Crystal record: In4Al2Se3S3 (Cm)

In4Al2Se3S3 was modelled from In4Ga2Se3S3 (Cm; itself made from InSe by substitution) by replacing Ga by Al.

PBE+D3(BJ): plane-wave DFT (VASP), gave the structure
HSE06@PBE: hybrid DFT (GPAW), at the PBE+D3(BJ) geometry
PET-OMat-S+D3(BJ): machine-learned potential, relaxed for itself

Computing times, on virtual CPUs of a shared server
Method | k-points | One run
PBE+D3(BJ) (VASP) | 6×6×2 | not given
r2SCAN+D3(BJ) (GPAW) | 6×6×2 | 13 min on 4 CPUs
HSE06@PBE (GPAW) | 4×4×1 | 2.3 min on 4 CPUs
PET-OMat-S+D3(BJ) | n/a | under 1 s on 1 CPU
One run is the wall time to compute the 12-atom cell from scratch, at fixed geometry with those k-points, plus any analysis of its bands, orbitals and charges, which differs between methods.

The HSE06@PBE k-mesh misses a band edge, which was reached by a step of 0.12 eV along the PBE+D3(BJ) bands. The formation energy's elemental references include the S8 molecule.

The crystal is monoclinic (Cm). Its primitive cell in fractional coordinates:
a, b, c = 5.962, 5.962, 13.754 Å; α, β, γ = 109.57°, 109.57°, 38.12°
S 0.6545 0.6545 0.9117
S 0.6614 0.6614 0.1911
S 0.3445 0.3445 0.0981
Al 0.1205 0.1205 0.0016
Al 0.8781 0.8781 0.0082
Se 0.3383 0.3383 0.814
Se 0.6632 0.6632 0.5517
Se 0.3398 0.3398 0.4401
In 0.892 0.892 0.704
In 0.8874 0.8874 0.3275
In 0.1101 0.1101 0.6609
In 0.1101 0.1101 0.2911

Property | PBE+D3(BJ) | HSE06@PBE | PET-OMat-S+D3(BJ)
Band gap (eV) | 1.26 | 1.89 | n/a
Formation energy (eV/atom) | −0.583 | n/a | −0.591
Volume per atom (Å³) | 23.52 | n/a | 23.67
Bulk modulus (GPa) | n/a | n/a | 30

In PBE+D3(BJ) the gap is indirect.

At 0 K, PET-OMat-S+D3(BJ) finds no imaginary vibration in a supercell of 48 atoms.